Relaxed structures: MgZn3O4

In strained MgZn3O4, one Zn atom in 12 (site 1 of 3) was replaced by Mn or Ga. All runs used one cell of 32 atoms, in which the atoms and the lattice normal to the strained plane relaxed.

MgZn3O4 (Cm), under -2.4% of biaxial strain in the (11-20) plane, relaxed in r2SCAN:
{"group": "Cm", "cell": {"a": 5.488, "b": 3.339, "c": 10.1, "beta": 90.0}, "sites": [["Mg", "2a", 0.1698, 0.5, 0.5044], ["O", "2a", 0.1726, 0.5, 0.8063], ["O", "2a", 0.1733, 0.5, 0.3097], ["O", "2a", 0.3267, 0, 0.0572], ["O", "2a", 0.3279, 0, 0.556], ["Zn", "2a", 0.1696, 0.5, 0.0021], ["Zn", "2a", 0.3296, 0, 0.7509], ["Zn", "2a", 0.3305, 0, 0.2527]]}

Mn substituting for Zn (site 1 of 3) in MgZn3O4 (Cm), under -2.4% of biaxial strain in the (11-20) plane, 1 in 12, spin-polarized, relaxed in PBEsol:
32
Lattice="0 -5.4878 3.3542 0 5.4878 3.3542 -10.1002 0 -3.3542" pbc="T T T"
O -9.523 -0.957 -1.678
Zn -7.55 -0.932 -1.678
Zn -10.063 0.929 -1.665
O -6.988 0.955 -1.681
O -9.537 -3.7 0
Zn -7.559 -3.67 0
Zn -10.075 -1.807 0
O -6.981 -1.788 0
Mg -5.007 -1.805 0
O -9.511 1.8 0
Zn -7.539 1.818 0
O -4.496 1.792 0
Zn -10.08 3.678 0
O -6.976 3.703 0
Mg -5.018 -4.554 1.672
O -9.523 -0.957 1.678
Zn -7.55 -0.932 1.678
O -4.484 -0.945 1.678
Zn -2.518 -0.938 1.682
Zn -10.063 0.929 1.665
Mg -5.018 0.933 1.682
O -1.939 0.934 1.723
O -6.988 0.955 1.681
O -4.484 4.543 1.676
Mn -2.48 -3.718 3.354
Mg -5.005 -1.81 3.354
O -1.952 -1.782 3.354
O -4.489 1.801 3.354
Zn -2.525 1.822 3.354
O -1.959 3.704 3.354
Zn -2.518 -0.938 5.027
O -1.939 0.934 4.985

Mn substituting for Zn (site 1 of 3) in MgZn3O4 (Cm), under -2.4% of biaxial strain in the (11-20) plane, 1 in 12, spin-polarized, relaxed in r2SCAN:
32
Lattice="0 -5.4878 3.359 0 5.4878 3.359 -10.1002 0 -3.359" pbc="T T T"
O -9.518 -0.96 -1.682
Zn -7.545 -0.934 -1.68
Zn -10.058 0.928 -1.664
O -6.989 0.956 -1.685
O -9.541 -3.7 0
Zn -7.562 -3.67 0
Zn -10.072 -1.802 0
O -6.975 -1.789 0
Mg -5.006 -1.805 0
O -9.506 1.801 0
Zn -7.533 1.818 0
O -4.521 1.794 0
Zn -10.081 3.678 0
O -6.972 3.705 0
Mg -5.025 -4.553 1.674
O -9.518 -0.96 1.682
Zn -7.545 -0.934 1.68
O -4.49 -0.943 1.68
Zn -2.518 -0.938 1.685
Zn -10.058 0.928 1.664
Mg -5.025 0.935 1.685
O -1.93 0.925 1.736
O -6.989 0.956 1.685
O -4.49 4.545 1.679
Mn -2.481 -3.715 3.359
Mg -5.008 -1.807 3.359
O -1.946 -1.764 3.359
O -4.495 1.801 3.359
Zn -2.524 1.815 3.359
O -1.963 3.703 3.359
Zn -2.518 -0.938 5.033
O -1.93 0.925 4.982

Ga substituting for Zn (site 1 of 3) in MgZn3O4 (Cm), under -2.4% of biaxial strain in the (11-20) plane, 1 in 12, relaxed in PBEsol:
32
Lattice="0 -5.4878 3.3553 0 5.4878 3.3553 -10.1002 0 -3.3553" pbc="T T T"
O -9.536 -0.948 -1.678
Zn -7.553 -0.931 -1.678
Zn -10.05 0.934 -1.679
O -6.971 0.958 -1.669
O -9.537 -3.692 0
Zn -7.551 -3.677 0
Zn -10.038 -1.8 0
O -6.983 -1.791 0
Mg -5.02 -1.818 0
O -9.554 1.79 0
Zn -7.579 1.814 0
O -4.379 1.802 0
Zn -10.071 3.682 0
O -6.974 3.69 0
O -1.985 0.977 1.606
Mg -5.015 -4.562 1.668
O -4.478 -0.95 1.675
O -9.536 -0.948 1.678
Zn -7.553 -0.931 1.678
Zn -2.517 -0.947 1.66
Zn -10.05 0.934 1.679
Mg -5.015 0.926 1.687
O -6.971 0.958 1.669
O -4.478 4.538 1.68
Ga -2.495 -3.671 3.355
O -1.982 -1.862 3.355
Mg -5.018 -1.794 3.355
O -4.473 1.79 3.355
Zn -2.514 1.814 3.355
O -1.956 3.683 3.355
Zn -2.517 -0.947 5.051
O -1.985 0.977 5.105

Ga substituting for Zn (site 1 of 3) in MgZn3O4 (Cm), under -2.4% of biaxial strain in the (11-20) plane, 1 in 12, relaxed in r2SCAN:
32
Lattice="0 -5.4878 3.357 0 5.4878 3.357 -10.1002 0 -3.357" pbc="T T T"
O -9.535 -0.948 -1.678
Zn -7.551 -0.931 -1.679
Zn -10.052 0.934 -1.682
O -6.964 0.958 -1.669
O -9.532 -3.692 0
Zn -7.546 -3.677 0
Zn -10.04 -1.8 0
O -6.974 -1.791 0
Mg -5.016 -1.817 0
O -9.557 1.789 0
Zn -7.58 1.814 0
O -4.384 1.804 0
Zn -10.073 3.683 0
O -6.967 3.689 0
O -1.993 0.981 1.598
Mg -5.014 -4.562 1.668
O -9.535 -0.948 1.678
Zn -7.551 -0.931 1.679
O -4.481 -0.949 1.677
Zn -2.514 -0.947 1.662
Zn -10.052 0.934 1.682
Mg -5.014 0.926 1.689
O -6.964 0.958 1.669
O -4.481 4.539 1.68
Ga -2.504 -3.67 3.357
O -1.988 -1.87 3.357
Mg -5.018 -1.793 3.357
O -4.475 1.791 3.357
Zn -2.509 1.81 3.357
O -1.961 3.682 3.357
Zn -2.514 -0.947 5.052
O -1.993 0.981 5.116
